Relaxed structures: Fe5Co3

Biaxial strain was applied to Fe5Co3 in the (001) plane. Positive strain is tensile. The atoms and the rest of the lattice relaxed, so that the only stress is the imposed one.

Fe5Co3 (Im-3m), -0.8% biaxial strain in the (001) plane, spin-polarized, relaxed in PBEsol (VASP):
{"group": "I4/mmm", "cell": {"a": 5.559, "c": 5.653}, "sites": [["Co", "2b", 0, 0, 0.5], ["Co", "4c", 0, 0.5, 0], ["Fe", "2a", 0, 0, 0], ["Fe", "8f", 0.25, 0.25, 0.25]]}

Fe5Co3 (Im-3m), +0.8% biaxial strain in the (001) plane, spin-polarized, relaxed in PBEsol (VASP):
{"group": "I4/mmm", "cell": {"a": 5.649, "c": 5.557}, "sites": [["Co", "2b", 0, 0, 0.5], ["Co", "4c", 0, 0.5, 0], ["Fe", "2a", 0, 0, 0], ["Fe", "8f", 0.25, 0.25, 0.25]]}

Fe5Co3 (Im-3m), +1.6% biaxial strain in the (001) plane, spin-polarized, relaxed in PBEsol (VASP):
{"group": "I4/mmm", "cell": {"a": 5.694, "c": 5.511}, "sites": [["Co", "2b", 0, 0, 0.5], ["Co", "4c", 0, 0.5, 0], ["Fe", "2a", 0, 0, 0], ["Fe", "8f", 0.25, 0.25, 0.25]]}

Fe5Co3 (Im-3m), +1.6% biaxial strain in the (001) plane, other dimensions held, spin-polarized, relaxed in PBEsol (VASP):
{"group": "I4/mmm", "cell": {"a": 5.694, "c": 5.604}, "sites": [["Co", "2b", 0, 0, 0.5], ["Co", "4c", 0, 0.5, 0], ["Fe", "2a", 0, 0, 0], ["Fe", "8f", 0.25, 0.25, 0.25]]}
